Trigonal CsLiClI from first principles

CsLiClI was derived from CsKClI (R3m; itself made from KCl by substitution) by replacing K by Li.

How was it computed?
VASP relaxed the cell in PBE, with PBE PAW potentials (Li_sv, Cl, I, Cs_sv), a 520 eV cutoff, Gaussian smearing of 0.02 eV. That geometry also served for the hybrid HSE06@PBE (GPAW) and SCAN (GPAW). A copy was also relaxed with the machine-learned potential PET-OMAD-S.

Computing times, on virtual CPUs of a shared server
Method | k-points | One run
PBE (VASP) | 7×7×7 | not given
SCAN (GPAW) | 7×7×7 | 7.1 min on 2 CPUs
HSE06@PBE (GPAW) | 4×4×4 | 3 min on 2 CPUs
PET-OMAD-S | n/a | under 1 s on 1 CPU
One run is the wall time to compute the 4-atom cell from scratch, at fixed geometry with those k-points, plus any analysis of its bands, orbitals and charges, which differs between methods.

A machine-learned potential finds that this structure, once disturbed, distorts and gains at least 91 meV per atom. Spin-orbit coupling is left out of the properties listed below, though the crystal holds I. The formation energy's elemental references include the I2 molecule.

Where are the atoms?
The crystal is trigonal, R3m (No. 160, hexagonal axes), with a = 4.546 Å, c = 23.768 Å. Its sites are Cl 3a (0, 0, 0.2337); Li 3a (0, 0, 0.5016); I 3a (0, 0, 0.7748); Cs 3a (0, 0, 0.9899). Cs has 3 Cl at 3.38 and 3 I at 3.85 Å; Li has 3 Cl at 3.05 and 3 I at 2.99 Å.

What does the calculation predict?
Property | Method and value
Band gap (eV) | PBE gives 3.66, HSE06@PBE gives 4.54, SCAN gives 4.14
Formation energy (eV/atom) | PBE gives −1.577, PET-OMAD-S gives −1.613
Volume per atom (Å³) | PBE gives 35.45, PET-OMAD-S gives 32.38
Harmonic-mean electron mass (m_e) | PBE gives 0.395
Long-wavelength refractive index | PBE gives 1.74
Highest TO phonon at Γ (cm⁻¹) | PBE gives 217, PET-OMAD-S gives 245

In PBE the gap is direct; the valence edge is mainly I p; the conduction edge is mainly Cs s, I s and Cl s.

What is known of its stability?
At 0 K, PBE finds it unstable, with imaginary vibration at the zone centre (down to 61i cm⁻¹).